Crystal record: AuSbPCl (P3m1)

AuSbPCl was modelled from AuSbAsCl (P3m1; itself made from ZnS by substitution) by replacing As by P.

VASP relaxed the cell in PBE+D3(BJ), with PBE PAW potentials (P, Cl, Sb, Au), a 450 eV cutoff, Gaussian smearing of 0.1 eV.

Computing times, on virtual CPUs of a shared server
Method | k-points | One run
PBE+D3(BJ) (VASP) | 11×11×2 | 3 min on 1 CPU
r2SCAN+rVV10 (VASP) | 11×11×2 | 19 min on 1 CPU
One run is the wall time to compute the 8-atom cell from scratch, at fixed geometry with those k-points, plus any analysis of its bands, orbitals and charges, which differs between methods.

A machine-learned potential finds that this structure, once disturbed, distorts and gains at least 109 meV per atom. The density of states is a broadened average over interpolated bands, and can be 20% or more from the value at the Fermi level itself. In a related crystal, the density of states at E_F still moved on a denser k-mesh. The formation energy's elemental references include orthorhombic P.

The crystal is trigonal, P3m1 (No. 156), with a = 3.579 Å, c = 17.249 Å. Its sites are Cl 1b (1/3, 2/3, 0.6971), 1b (1/3, 2/3, 0.1369); P 1a (0, 0, 0.9245), 1c (2/3, 1/3, 0.4212); Sb 1c (2/3, 1/3, 0.2708), 1b (1/3, 2/3, 0.5096); Au 1a (0, 0, 0.7968), 1b (1/3, 2/3, 0.9931).

Property | PBE+D3(BJ)
Formation energy (eV/atom) | 0.007
Volume per atom (Å³) | 23.93
Density of states at E_F (states/eV per atom) | 0.37

It has no band gap in PBE+D3(BJ).